LaAuZn2In (I-4m2)

The starting structure is a calculated one from the Open Quantum Materials Database.

The geometry is from r2SCAN (our DFT code, 500 eV cutoff) under symmetry constraints. Single-point runs followed with the hybrid HSE06 (our DFT code). Values from PBEsol (our DFT code) and the machine-learned potential SevenNet-l3i5 follow a separate relaxation.

Computing times, on virtual CPUs of a shared AMD EPYC server
Method | k-points | One run
r2SCAN (our DFT code) | 10×10×10 | 84 s on 1 CPU
r2SCAN (VASP) | 10×10×10 | not given
PBEsol (our DFT code) | 10×10×10 | 58 s on 1 CPU
TASK (VASP) | 10×10×10 | not given
r2SCAN+D4+SOC (our DFT code) | 10×10×10 | 2.5 min on 2 CPUs
HSE06 (our DFT code) | 10×10×10 | 3.7 min on 12 CPUs
SevenNet-l3i5 | n/a | under 1 s on 1 CPU
One run is the wall time to compute the 5-atom cell from scratch, at fixed geometry with those k-points, plus any analysis of its bands, orbitals and charges, which differs between methods.

HSE06 tends to make a metal's bands too wide and its moments too large, so a GGA is often nearer to measurement. The density of states is a broadened average over interpolated bands, and can be 20% or more from the value at the Fermi level itself.

The crystal is tetragonal (I-4m2). Its primitive cell in extended XYZ format, in Å:
5
Lattice="0 4.3991 0 4.3991 0 0 -2.1996 2.1996 -5.5331" pbc="T T T"
Zn 2.2 2.2 -1.22
Zn 0 4.399 -4.313
In 2.2 4.399 -2.767
La 0 0 0
Au 0 2.2 -2.767

At 0 K, PBEsol finds no imaginary vibration at the zone centre.

Property | r2SCAN | HSE06 | PBEsol | SevenNet-l3i5
Formation energy (eV/atom) | −0.528 | n/a | −0.462 | −0.502
Volume per atom (Å³) | 21.42 | n/a | 20.79 | 21.76
Bulk modulus (GPa) | n/a | n/a | 86 | 71
Density of states at E_F (states/eV per atom) | 0.64 | 0.55 | 0.69 | n/a
Shear modulus (GPa) | n/a | n/a | 27 | 18
Debye temperature from elasticity (K) | n/a | n/a | 209 | 170
Highest phonon at Γ (cm⁻¹) | n/a | n/a | 226 | 202

It has no band gap in r2SCAN. It has none in HSE06 either.